Relaxed structures: NaLiTa2O6

In NaLiTa2O6, one Ta atom in 8 (site 1 of 2) was replaced by Zr, Nb or Mo. All runs used one cell of 40 atoms, in which the atoms and the lattice relaxed.

Zr substituting for Ta (site 1 of 2) in NaLiTa2O6 (R3), 1 in 8, spin-polarized, relaxed in PBEsol (VASP):
{"group": "R3", "cell": {"a": 10.728, "c": 13.832}, "sites": [["Li", "3a", 0, 0, 0.2835], ["Li", "9b", 0.1653, 0.3359, 0.6159], ["Na", "3a", 0, 0, 0.7561], ["Na", "9b", 0.0001, 0.5003, 0.7584], ["O", "9b", 0.0029, 0.7895, 0.7359], ["O", "9b", 0.0031, 0.1985, 0.237], ["O", "9b", 0.0044, 0.2898, 0.733], ["O", "9b", 0.0225, 0.1684, 0.8984], ["O", "9b", 0.0311, 0.6671, 0.9056], ["O", "9b", 0.0435, 0.8819, 0.4014], ["O", "9b", 0.1694, 0.036, 0.5696], ["O", "9b", 0.179, 0.1276, 0.0685], ["Ta", "3a", 0, 0, 0.4977], ["Ta", "9b", 0.0004, 0.5008, 0.9945], ["Ta", "9b", 0.1677, 0.8321, 0.8315], ["Zr", "3a", 0, 0, 0.988]]}

Nb substituting for Ta (site 1 of 2) in NaLiTa2O6 (R3), 1 in 8, relaxed in PBEsol (VASP):
{"group": "R3", "cell": {"a": 10.686, "c": 13.745}, "sites": [["Li", "3a", 0, 0, 0.2825], ["Li", "9b", 0.167, 0.3344, 0.6162], ["Na", "3a", 0, 0, 0.7599], ["Na", "9b", 0.1665, 0.8331, 0.0917], ["Nb", "3a", 0, 0, 0.9972], ["O", "9b", 0.0015, 0.6983, 0.2363], ["O", "9b", 0.0021, 0.1984, 0.2358], ["O", "9b", 0.005, 0.7908, 0.734], ["O", "9b", 0.0054, 0.2914, 0.7334], ["O", "9b", 0.0287, 0.1645, 0.9028], ["O", "9b", 0.0426, 0.8809, 0.4005], ["O", "9b", 0.1688, 0.0321, 0.5693], ["O", "9b", 0.1711, 0.1241, 0.0672], ["Ta", "3a", 0, 0, 0.4975], ["Ta", "9b", 0, 0.5001, 0.9939], ["Ta", "9b", 0.002, 0.5002, 0.4983]]}

Mo substituting for Ta (site 1 of 2) in NaLiTa2O6 (R3), 1 in 8, spin-polarized, relaxed in PBEsol (VASP):
{"group": "R3", "cell": {"a": 10.69, "c": 13.684}, "sites": [["Li", "3a", 0, 0, 0.2828], ["Li", "9b", 0.0051, 0.5046, 0.2794], ["Mo", "3a", 0, 0, 0.9936], ["Na", "3a", 0, 0, 0.7586], ["Na", "9b", 0.0023, 0.4997, 0.7537], ["O", "9b", 0.0028, 0.2874, 0.737], ["O", "9b", 0.005, 0.6991, 0.2349], ["O", "9b", 0.006, 0.7915, 0.7334], ["O", "9b", 0.0387, 0.1656, 0.908], ["O", "9b", 0.0407, 0.8791, 0.4007], ["O", "9b", 0.1341, 0.4674, 0.9054], ["O", "9b", 0.167, 0.1189, 0.0697], ["O", "9b", 0.1677, 0.029, 0.5702], ["Ta", "3a", 0, 0, 0.4976], ["Ta", "9b", 0.0001, 0.5007, 0.4956], ["Ta", "9b", 0.0014, 0.5014, 0.9926]]}
